Relaxed structures: Mg2GeSiN4

One point defect at a time was put into Mg2GeSiN4: Mg vacancy (site 1 of 2); Ge-on-Si antisite; Ge vacancy. The perfect cell has 32 atoms. Its lattice was held, and the atoms relaxed.

Mg2GeSiN4 (P21), relaxed in LDA (VASP):
{"group": "P2_1", "cell": {"a": 5.355, "b": 5.037, "c": 6.498, "beta": 90.13}, "sites": [["Ge", "2a", 0.0732, 0.4996, 0.1294], ["Mg", "2a", 0.0895, 0.5097, 0.6184], ["Mg", "2a", 0.4207, 0.0109, 0.1276], ["N", "2a", 0.057, 0.1342, 0.1095], ["N", "2a", 0.1145, 0.0983, 0.6431], ["N", "2a", 0.4081, 0.595, 0.1544], ["N", "2a", 0.4479, 0.6576, 0.5935], ["Si", "2a", 0.4277, 0.0026, 0.6223]]}

A neutral Mg vacancy (site 1 of 2) in Mg2GeSiN4 (P21), 32-atom cell, spin-polarized, relaxed in LDA (VASP):
31
Lattice="-5.3548 5.0367 0.0062 5.3548 5.0367 -0.0062 0.0076 -5.0367 -6.4985" pbc="T T T"
N 0.311 -1.844 -5.786
N 0.313 3.197 -5.795
Ge 0.411 -0.012 -5.66
Mg -3.096 2.594 -5.666
Mg 2.274 2.562 -5.709
Ge 0.362 5.031 -5.653
N -3.196 0.483 -5.466
N 2.121 0.556 -5.333
N -0.619 0.49 -4.198
Si -2.275 0 -4.057
N -0.595 5.529 -4.148
Mg -0.467 -2.481 -4.015
Si 3.1 0 -4.032
Mg -0.466 2.553 -4.031
N -2.368 3.317 -3.86
N 2.967 3.314 -3.858
N -2.993 0.861 -2.753
N 2.364 0.795 -2.671
Mg 0.426 0.037 -2.491
Si 2.27 2.531 -2.479
Si -3.046 2.567 -2.449
Mg 0.54 5.065 -2.432
N -4.734 3.021 -2.319
N 0.605 3.006 -2.329
N 3.161 2.733 -1.007
N -2.179 3.054 -1.012
Ge -0.409 2.518 -0.841
Mg -2.261 5.176 -0.813
Ge -0.373 7.549 -0.846
N -0.206 0.708 -0.723
N -0.279 5.708 -0.704

A neutral Ge-on-Si antisite in Mg2GeSiN4 (P21), 32-atom cell, relaxed in LDA (VASP):
32
Lattice="-5.3548 5.0367 0.0062 5.3548 5.0367 -0.0062 0.0076 -5.0367 -6.4985" pbc="T T T"
N 0.337 -1.834 -5.78
N 0.317 3.199 -5.797
Ge 0.406 0.004 -5.659
Mg -3.092 2.56 -5.67
Mg 2.256 2.578 -5.667
Ge 0.401 5.036 -5.656
N -3.165 0.479 -5.482
N 2.192 0.501 -5.503
N -0.616 0.495 -4.189
N -0.6 5.547 -4.182
Si 3.078 0.031 -4.063
Mg -0.486 -2.465 -4.035
Si -2.285 -0.009 -4.045
Mg -0.459 2.56 -4.038
N -2.347 3.333 -3.927
N 2.955 3.294 -3.866
N 2.402 0.781 -2.648
N 2.396 5.739 -2.621
Mg 0.465 0.079 -2.482
Si 2.29 2.52 -2.461
Mg 0.464 5.058 -2.48
Ge -3.063 2.537 -2.445
N 0.61 2.99 -2.325
N -4.825 3.057 -2.326
N 3.153 2.975 -1.001
N -2.142 3.047 -0.926
Ge -0.373 2.519 -0.822
Mg -2.246 5.121 -0.814
Mg 3.108 5.062 -0.815
Ge -0.407 7.555 -0.838
N -0.308 0.681 -0.702
N -0.294 5.719 -0.713

A neutral Ge vacancy in Mg2GeSiN4 (P21), 32-atom cell, spin-polarized, relaxed in LDA (VASP):
31
Lattice="-5.3548 5.0367 0.0062 5.3548 5.0367 -0.0062 0.0076 -5.0367 -6.4985" pbc="T T T"
N 0.302 -1.916 -5.796
N 0.298 3.21 -5.798
Mg 2.204 2.468 -5.682
Mg -3.079 2.732 -5.67
Ge 0.387 5.058 -5.661
N 2.48 0.439 -5.513
N -3.201 0.545 -5.486
N -0.567 5.594 -4.163
Si -2.365 -0.01 -4.065
Mg -0.456 2.475 -4.071
Mg -0.504 -2.325 -4.013
Si 3.14 -0.001 -3.992
N -0.727 0.458 -4.003
N 2.869 3.295 -3.898
N -2.339 3.31 -3.816
N -2.975 0.801 -2.641
N 2.437 0.779 -2.611
Mg 0.527 0.05 -2.485
Si 2.284 2.516 -2.463
Mg 0.493 5.037 -2.48
Si -3.062 2.543 -2.445
N 0.598 2.975 -2.352
N -4.727 3.032 -2.312
N -2.212 2.981 -0.984
N 3.177 3.019 -1.045
Ge -0.414 2.549 -0.862
Mg 3.11 5.082 -0.88
N -0.371 5.718 -0.821
Ge -0.391 7.543 -0.847
N -0.295 0.695 -0.718
Mg -2.253 5.061 -0.738
